Relaxed structures: RhGe

One point defect at a time was put into RhGe: Ge vacancy; Rh-on-Ge antisite; Ge-on-Rh antisite. The perfect cell has 32 atoms. Its lattice was held, and the atoms relaxed.

A neutral Ge vacancy in RhGe (Pnma), 32-atom cell, relaxed in r2SCAN:
31
Lattice="-5.6544 0 -6.4166 5.6544 0 -6.4166 5.6544 -6.6624 0" pbc="T T T"
Rh 5.664 -5.856 -11.499
Rh 2.864 -2.492 -10.954
Ge 4.577 -4.164 -10.048
Ge -1.098 -0.889 -10.049
Ge 6.762 -5.853 -9.194
Ge 1.069 -2.568 -9.238
Rh 2.816 -4.164 -8.303
Rh 2.785 -0.886 -8.303
Rh -2.869 -0.78 -8.303
Rh -0.038 -0.898 -7.753
Rh 0.012 -4.164 -7.691
Rh 5.634 -4.164 -7.734
Ge 9.569 -5.825 -6.856
Ge -1.74 -2.503 -6.856
Ge 3.949 -5.81 -6.827
Ge 3.949 -2.518 -6.827
Ge 7.396 -4.164 -6.003
Ge -3.967 -0.856 -5.984
Ge 1.688 -0.81 -5.984
Ge 1.753 -4.164 -5.93
Rh 5.712 -5.795 -5.107
Rh 0.01 -2.472 -5.083
Rh 5.712 -2.533 -5.107
Rh 2.84 -5.917 -4.563
Rh 2.84 -2.411 -4.563
Rh 8.519 -5.836 -4.538
Ge -1.098 -0.777 -3.632
Ge 6.723 -5.76 -2.821
Ge 1.107 -2.475 -2.777
Rh 2.8 -4.164 -1.865
Rh -0.038 -0.768 -1.336

A neutral Ge vacancy in RhGe (Pnma), 32-atom cell, relaxed in PBEsol:
31
Lattice="-5.6676 0 -6.4575 5.6676 0 -6.4575 5.6676 -6.4769 0" pbc="T T T"
Rh 5.679 -5.693 -11.583
Rh 2.871 -2.424 -11.012
Ge 4.59 -4.048 -10.079
Ge -1.097 -0.874 -10.086
Ge 6.78 -5.693 -9.273
Ge 1.049 -2.519 -9.33
Rh 2.818 -4.048 -8.363
Rh 2.788 -0.885 -8.377
Rh -2.879 -0.735 -8.377
Rh 5.643 -4.048 -7.766
Rh -0.038 -0.877 -7.784
Rh 0.01 -4.048 -7.707
Ge 9.583 -5.662 -6.88
Ge -1.752 -2.434 -6.88
Ge 3.954 -5.654 -6.835
Ge 3.954 -2.443 -6.835
Ge 7.426 -4.048 -6.081
Ge 1.752 -4.048 -5.992
Ge -3.965 -0.818 -6.048
Ge 1.703 -0.801 -6.048
Rh 5.728 -5.624 -5.152
Rh 5.728 -2.472 -5.152
Rh 0.011 -2.403 -5.126
Rh 2.861 -5.729 -4.564
Rh 8.539 -5.672 -4.555
Rh 2.861 -2.367 -4.564
Ge -1.097 -0.745 -3.629
Ge 6.716 -5.578 -2.872
Ge 1.113 -2.403 -2.815
Rh 2.812 -4.048 -1.918
Rh -0.038 -0.743 -1.327

A neutral Rh-on-Ge antisite in RhGe (Pnma), 32-atom cell, relaxed in r2SCAN:
32
Lattice="-5.6544 0 -6.4166 5.6544 0 -6.4166 5.6544 -6.6624 0" pbc="T T T"
Rh 5.674 -5.845 -11.522
Rh 2.828 -2.491 -10.935
Ge 4.558 -4.164 -10.069
Ge -1.094 -0.793 -10.008
Ge 6.742 -5.843 -9.205
Ge 1.055 -2.557 -9.219
Rh 2.819 -4.164 -8.303
Rh 2.778 -0.854 -8.324
Rh -2.876 -0.812 -8.324
Rh 5.652 -4.164 -7.726
Rh -0.039 -0.883 -7.744
Rh -0.022 -4.164 -7.637
Ge 3.929 -5.829 -6.874
Ge 3.929 -2.499 -6.874
Ge 9.536 -5.846 -6.822
Ge -1.773 -2.482 -6.822
Ge -3.911 -0.824 -6.035
Ge 1.744 -0.842 -6.035
Ge 1.79 -4.164 -5.905
Ge 7.319 -4.164 -5.938
Rh 5.676 -5.981 -5.153
Rh 5.676 -2.347 -5.153
Rh 0.02 -2.483 -5.105
Rh 2.878 -5.933 -4.536
Rh 8.483 -5.837 -4.519
Rh 2.878 -2.395 -4.535
Rh 4.736 -4.164 -3.64
Ge -1.094 -0.873 -3.592
Ge 6.709 -5.771 -2.802
Ge 1.088 -2.485 -2.789
Rh 2.821 -4.164 -1.862
Rh -0.039 -0.782 -1.328

A neutral Rh-on-Ge antisite in RhGe (Pnma), 32-atom cell, relaxed in PBEsol:
32
Lattice="-5.6676 0 -6.4575 5.6676 0 -6.4575 5.6676 -6.4769 0" pbc="T T T"
Rh 5.695 -5.673 -11.593
Rh 2.84 -2.429 -10.995
Ge 4.566 -4.048 -10.093
Ge -1.09 -0.789 -10.054
Ge 6.764 -5.681 -9.286
Ge 1.041 -2.515 -9.319
Rh 2.813 -4.048 -8.363
Rh -2.887 -0.789 -8.394
Rh 2.781 -0.831 -8.394
Rh 5.647 -4.048 -7.768
Rh -0.041 -0.886 -7.789
Rh -0.021 -4.048 -7.623
Ge 3.937 -5.672 -6.897
Ge 3.937 -2.424 -6.897
Ge 9.56 -5.674 -6.838
Ge -1.775 -2.422 -6.838
Ge -3.917 -0.791 -6.102
Ge 1.75 -0.828 -6.102
Ge 1.805 -4.048 -5.955
Ge 7.326 -4.048 -6.007
Rh 5.695 -5.818 -5.222
Rh 5.695 -2.278 -5.222
Rh 0.028 -2.423 -5.135
Rh 2.896 -5.773 -4.552
Rh 2.896 -2.323 -4.552
Rh 8.508 -5.667 -4.538
Rh 4.752 -4.048 -3.606
Ge -1.09 -0.831 -3.596
Ge 6.708 -5.581 -2.862
Ge 1.096 -2.415 -2.828
Rh 2.805 -4.048 -1.889
Rh -0.041 -0.733 -1.331

A neutral Ge-on-Rh antisite in RhGe (Pnma), 32-atom cell, relaxed in r2SCAN:
32
Lattice="-5.6544 0 -6.4166 5.6544 0 -6.4166 5.6544 -6.6624 0" pbc="T T T"
Rh 5.677 -5.714 -11.611
Rh 2.839 -2.496 -10.937
Ge -1.035 -0.754 -10.074
Ge 4.548 -4.164 -10.018
Ge 1.085 -2.4 -9.254
Ge 6.777 -5.803 -9.171
Rh 2.706 -4.164 -8.333
Rh 2.828 -0.891 -8.343
Rh -2.826 -0.775 -8.343
Rh 5.655 -4.164 -7.707
Rh -0.01 -0.79 -7.727
Ge -0.01 -4.164 -7.448
Ge 3.902 -5.816 -6.856
Ge 3.902 -2.512 -6.856
Ge 9.468 -5.955 -6.821
Ge -1.84 -2.373 -6.821
Ge 7.423 -4.164 -6.006
Ge -3.965 -0.832 -6.007
Ge 1.69 -0.834 -6.007
Ge 1.952 -4.164 -5.781
Rh 0.023 -2.614 -5.194
Rh 5.661 -5.806 -5.103
Rh 5.661 -2.522 -5.103
Rh 2.848 -6.006 -4.466
Rh 8.493 -5.832 -4.52
Rh 2.848 -2.322 -4.466
Ge 4.397 -4.164 -3.865
Ge -1.035 -0.912 -3.658
Ge 6.739 -5.927 -2.838
Ge 1.122 -2.525 -2.755
Rh 2.959 -4.164 -1.931
Rh -0.01 -0.875 -1.311

A neutral Ge-on-Rh antisite in RhGe (Pnma), 32-atom cell, relaxed in PBEsol:
32
Lattice="-5.6676 0 -6.4575 5.6676 0 -6.4575 5.6676 -6.4769 0" pbc="T T T"
Rh 5.695 -5.586 -11.698
Rh 2.857 -2.453 -11.01
Ge 4.59 -4.048 -10.072
Ge -1.045 -0.73 -10.103
Ge 6.779 -5.656 -9.256
Ge 1.102 -2.384 -9.328
Rh 2.786 -4.048 -8.387
Rh 2.824 -0.88 -8.4
Rh -2.844 -0.739 -8.4
Rh 5.65 -4.048 -7.753
Rh -0.021 -0.791 -7.772
Ge 0.032 -4.048 -7.528
Ge 9.487 -5.76 -6.867
Ge 3.925 -5.662 -6.863
Ge 3.925 -2.435 -6.863
Ge -1.848 -2.336 -6.867
Ge 7.408 -4.048 -6.076
Ge -3.969 -0.817 -6.073
Ge 1.699 -0.803 -6.073
Ge 1.96 -4.048 -5.83
Rh 0.027 -2.51 -5.24
Rh 5.675 -5.657 -5.129
Rh 5.675 -2.439 -5.129
Rh 8.525 -5.643 -4.553
Rh 2.855 -5.866 -4.482
Rh 2.855 -2.23 -4.482
Ge 4.409 -4.048 -3.81
Ge -1.045 -0.889 -3.646
Ge 6.77 -5.712 -2.871
Ge 1.111 -2.44 -2.798
Rh 2.853 -4.048 -1.966
Rh -0.021 -0.828 -1.314
